Relaxed structures: Hf2ZrTiN4

Biaxial strain was applied to Hf2ZrTiN4 in the (100) plane. Positive strain is tensile. Indices refer to the conventional cell of the ordered crystal (C2/m). On the hexagonal axes of the simpler crystal in which Ti and Zr aren't told apart, (100) is of the type {0001}. The atoms and the rest of the lattice relaxed, so that the only stress is the imposed one.

Hf2ZrTiN4 (C2/m), -3% biaxial strain in the (100) plane, relaxed in r2SCAN (VASP):
{"group": "C2/m", "cell": {"a": 10.723, "b": 3.075, "c": 5.327, "beta": 99.44}, "sites": [["Hf", "4i", 0.2494, 0, 0.7466], ["N", "4i", 0.1243, 0, 0.3812], ["N", "4i", 0.1287, 0.5, 0.8702], ["Ti", "2d", 0, 0.5, 0.5], ["Zr", "2a", 0, 0, 0]]}

Hf2ZrTiN4 (C2/m), -3% biaxial strain in the (100) plane, relaxed in PBEsol (VASP):
{"group": "C2/m", "cell": {"a": 10.66, "b": 3.056, "c": 5.291, "beta": 99.43}, "sites": [["Hf", "4i", 0.2499, 0.5, 0.2528], ["N", "4i", 0.1228, 0, 0.3818], ["N", "4i", 0.1273, 0.5, 0.8684], ["Ti", "2d", 0, 0.5, 0.5], ["Zr", "2a", 0, 0, 0]]}

Hf2ZrTiN4 (C2/m), -1.5% biaxial strain in the (100) plane, relaxed in r2SCAN (VASP):
{"group": "C2/m", "cell": {"a": 10.606, "b": 3.122, "c": 5.409, "beta": 99.69}, "sites": [["Hf", "4i", 0.2487, 0, 0.7459], ["N", "4i", 0.1248, 0, 0.3808], ["N", "4i", 0.1289, 0.5, 0.8706], ["Ti", "2d", 0, 0.5, 0.5], ["Zr", "2a", 0, 0, 0]]}

Hf2ZrTiN4 (C2/m), -1.5% biaxial strain in the (100) plane, relaxed in PBEsol (VASP):
{"group": "C2/m", "cell": {"a": 10.539, "b": 3.103, "c": 5.373, "beta": 99.69}, "sites": [["Hf", "4i", 0.2496, 0, 0.7465], ["N", "4i", 0.1232, 0, 0.3816], ["N", "4i", 0.1275, 0.5, 0.8688], ["Ti", "2d", 0, 0.5, 0.5], ["Zr", "2a", 0, 0, 0]]}

Hf2ZrTiN4 (C2/m), +1.5% biaxial strain in the (100) plane, relaxed in r2SCAN (VASP):
{"group": "C2/m", "cell": {"a": 10.378, "b": 3.217, "c": 5.574, "beta": 100.24}, "sites": [["Hf", "4i", 0.2471, 0, 0.7438], ["N", "4i", 0.1256, 0, 0.3798], ["N", "4i", 0.1291, 0.5, 0.8715], ["Ti", "2d", 0, 0.5, 0.5], ["Zr", "2a", 0, 0, 0]]}

Hf2ZrTiN4 (C2/m), +1.5% biaxial strain in the (100) plane, relaxed in PBEsol (VASP):
{"group": "C2/m", "cell": {"a": 10.299, "b": 3.197, "c": 5.536, "beta": 100.25}, "sites": [["Hf", "4i", 0.2482, 0, 0.7446], ["N", "4i", 0.1241, 0, 0.3807], ["N", "4i", 0.1279, 0.5, 0.8696], ["Ti", "2d", 0, 0.5, 0.5], ["Zr", "2a", 0, 0, 0]]}

Hf2ZrTiN4 (C2/m), +3% biaxial strain in the (100) plane, relaxed in r2SCAN (VASP):
{"group": "C2/m", "cell": {"a": 10.278, "b": 3.265, "c": 5.656, "beta": 100.5}, "sites": [["Hf", "4i", 0.2463, 0, 0.7426], ["N", "4i", 0.1259, 0, 0.3793], ["N", "4i", 0.129, 0.5, 0.8717], ["Ti", "2d", 0, 0.5, 0.5], ["Zr", "2a", 0, 0, 0]]}

Hf2ZrTiN4 (C2/m), +3% biaxial strain in the (100) plane, relaxed in PBEsol (VASP):
{"group": "C2/m", "cell": {"a": 10.195, "b": 3.245, "c": 5.618, "beta": 100.53}, "sites": [["Hf", "4i", 0.2474, 0, 0.7435], ["N", "4i", 0.1244, 0, 0.3802], ["N", "4i", 0.1279, 0.5, 0.8698], ["Ti", "2d", 0, 0.5, 0.5], ["Zr", "2a", 0, 0, 0]]}

Hf2ZrTiN4 (C2/m), +3% biaxial strain in the (100) plane, other dimensions held, relaxed in r2SCAN (VASP):
{"group": "C2/m", "cell": {"a": 10.498, "b": 3.265, "c": 5.656, "beta": 100.26}, "sites": [["Hf", "4i", 0.2459, 0, 0.7429], ["N", "4i", 0.1268, 0, 0.3791], ["N", "4i", 0.1296, 0.5, 0.8726], ["Ti", "2d", 0, 0.5, 0.5], ["Zr", "2a", 0, 0, 0]]}

Hf2ZrTiN4 (C2/m), +3% biaxial strain in the (100) plane, other dimensions held, relaxed in PBEsol (VASP):
{"group": "C2/m", "cell": {"a": 10.426, "b": 3.245, "c": 5.618, "beta": 100.26}, "sites": [["Hf", "4i", 0.2471, 0, 0.7437], ["N", "4i", 0.1252, 0, 0.3799], ["N", "4i", 0.1284, 0.5, 0.8708], ["Ti", "2d", 0, 0.5, 0.5], ["Zr", "2a", 0, 0, 0]]}
